Relaxed structures: Ca2Cd6SiGe

The amount of In in Ca2Cd6SiGe was varied, by putting it in place of one Cd atom (next to 6 Cd, 1 Ge and 1 Si) in cells of 20 and 10 atoms. In each cell the atoms and the lattice relaxed.

In substituting for Cd (next to 6 Cd, 1 Ge and 1 Si) in Ca2Cd6SiGe (P4mm), 8.33% In, relaxed in PBEsol (GPAW):
20
Lattice="6.0301 6.1782 -0.017 5.9988 0.0137 6.1472 5.9988 -6.1475 -0.0136" pbc="T T T"
Ge 4.628 -3.092 0.006
Ca 0.043 0.007 0.02
Ca 6.001 0.026 0
In 8.998 -4.618 1.533
Cd 8.997 -1.505 1.522
Cd 8.994 1.537 1.539
Cd 9.005 4.644 1.554
Ca 6.041 -3.091 3.056
Cd 4.841 -0.021 3.099
Si 7.366 0.014 3.063
Cd 10.825 0.01 3.066
Si 13.332 -0.013 3.089
Ca 6.002 3.077 3.051
Cd 8.994 -1.509 4.588
Cd 14.991 -1.493 4.572
Cd 15.004 1.537 4.579
Cd 8.998 1.556 4.58
Cd 13.211 -3.032 6.109
Cd 13.262 3.117 6.12
Ge 10.701 3.159 6.079

In substituting for Cd (next to 6 Cd, 1 Ge and 1 Si) in Ca2Cd6SiGe (P4mm), 16.7% In, relaxed in PBEsol (GPAW):
10
Lattice="6.0814 0.0448 -0.0453 0.0471 6.1415 -0.0044 -0.0475 -0.0044 6.1409" pbc="T T T"
Ca 6.077 0.087 -0.001
In 3.001 1.547 1.533
Cd 3.022 4.64 1.539
Ca 6.076 3.084 2.996
Si 1.314 6.12 3.1
Cd 4.885 6.141 3.078
Cd 2.975 1.541 4.582
Cd 3 4.646 4.574
Cd 1.194 3.122 6.098
Ge 4.713 3.147 6.072
